Relaxed structures: CuAsN2

In CuAsN2, one As atom in 8 was replaced by Si or Sn. All runs used one cell of 32 atoms, in which the atoms and the lattice relaxed.

Si substituting for As in CuAsN2 (I-42d), 1 in 8, relaxed in LDA (VASP):
{"group": "I-4", "cell": {"a": 6.368, "c": 16.829}, "sites": [["As", "2b", 0, 0, 0.5], ["As", "2c", 0, 0.5, 0.25], ["As", "2d", 0, 0.5, 0.75], ["As", "8g", 0.246, 0.7522, 0.8768], ["Cu", "4e", 0, 0, 0.2506], ["Cu", "4f", 0, 0.5, 0.5037], ["Cu", "8g", 0.2448, 0.2504, 0.8771], ["N", "8g", 0.0165, 0.2677, 0.1871], ["N", "8g", 0.0167, 0.7669, 0.4376], ["N", "8g", 0.0198, 0.2681, 0.687], ["N", "8g", 0.0212, 0.7776, 0.9401], ["Si", "2a", 0, 0, 0]]}

Sn substituting for As in CuAsN2 (I-42d), 1 in 8, relaxed in LDA (VASP):
{"group": "I-4", "cell": {"a": 6.408, "c": 17.225}, "sites": [["As", "2b", 0, 0, 0.5], ["As", "2c", 0, 0.5, 0.25], ["As", "2d", 0, 0.5, 0.75], ["As", "8g", 0.241, 0.2505, 0.6271], ["Cu", "4e", 0, 0, 0.2469], ["Cu", "4f", 0, 0.5, 0.0034], ["Cu", "8g", 0.2465, 0.7469, 0.1262], ["N", "8g", 0.0134, 0.2627, 0.6911], ["N", "8g", 0.018, 0.7447, 0.9301], ["N", "8g", 0.0187, 0.7697, 0.4365], ["N", "8g", 0.0222, 0.2703, 0.1873], ["Sn", "2a", 0, 0, 0]]}

Sn substituting for As in CuAsN2 (I-42d), 1 in 8, relaxed in r2SCAN (VASP):
{"group": "I-4", "cell": {"a": 6.536, "c": 17.094}, "sites": [["As", "2b", 0, 0, 0.5], ["As", "2c", 0, 0.5, 0.25], ["As", "2d", 0, 0.5, 0.75], ["As", "8g", 0.2395, 0.2499, 0.6275], ["Cu", "4e", 0, 0, 0.2465], ["Cu", "4f", 0, 0.5, 0.0035], ["Cu", "8g", 0.245, 0.7483, 0.1254], ["N", "8g", 0.0168, 0.2668, 0.6916], ["N", "8g", 0.0232, 0.7753, 0.4363], ["N", "8g", 0.0236, 0.7485, 0.9296], ["N", "8g", 0.0285, 0.2758, 0.1874], ["Sn", "2a", 0, 0, 0]]}
